Sc3RhZn2 (P4/mmm)

This crystal was derived from Y3RhZn2 (P4/mmm) by replacing Y by Sc.

Structure relaxed by PBEsol in a DFT program. Relaxed separately: the hybrid HSE06, the machine-learned potential PET-OMat-S and r2SCAN.

Computing times, on virtual CPUs of a shared AMD EPYC server
Method | k-points | One run
PBEsol | 10×10×4 | 31 s on 1 CPU
r2SCAN | 10×10×4 | 23 s on 1 CPU
HSE06 | 8×8×3 | 77 s on 2 CPUs
PET-OMat-S | n/a | under 1 s on 1 CPU
PBEsol+DMFT (w2dynamics) | 12×12×4 | not given
One run is the wall time to compute the 6-atom cell from scratch, at fixed geometry with those k-points, plus any analysis of its bands, orbitals and charges, which differs between methods. DMFT's k-points and times are for primitive cells, which can have fewer atoms, and one run covers its bands and all the iterations of its loop.

PBEsol: This metal's shear constants change too much with the k-mesh or smearing to give. HSE06 tends to make a metal's bands too wide and its moments too large, so a GGA is often nearer to measurement. The density of states is a broadened average over interpolated bands, and can be 20% or more from the value at the Fermi level itself.

The crystal is tetragonal (P4/mmm). Its primitive cell in extended XYZ format, in Å:
6
Lattice="3.2612 0 0 0 3.2612 0 0 0 9.8058" pbc="T T T"
Zn 1.631 1.631 1.666
Zn 1.631 1.631 8.14
Sc 0 0 0
Sc 0 0 3.362
Sc 0 0 6.444
Rh 1.631 1.631 4.903

Property | PBEsol | HSE06 | PET-OMat-S | r2SCAN
Formation energy (eV/atom) | −0.584 | −0.674 | −0.586 | −0.639
Volume per atom (Å³) | 17.38 | 18.08 | 18.12 | 17.83
Bulk modulus (GPa) | 100 | n/a | 88 | 98
Density of states at E_F (states/eV per atom) | 0.75 | 0.52 | n/a | 0.66

It has no band gap in PBEsol. It has none in HSE06 either. Dynamical mean-field theory (PBEsol+DMFT in w2dynamics; U = 4.5 eV and J = 0.67 eV on Rh d) describes the paramagnet at 600 K. Such results depend on U and J. The paramagnet is a Fermi liquid. It has a mass enhancement of 1.0 and no large unscreened d moment.

At 0 K, PBEsol finds no imaginary vibration at the zone centre, though HSE06 finds it unstable against strain.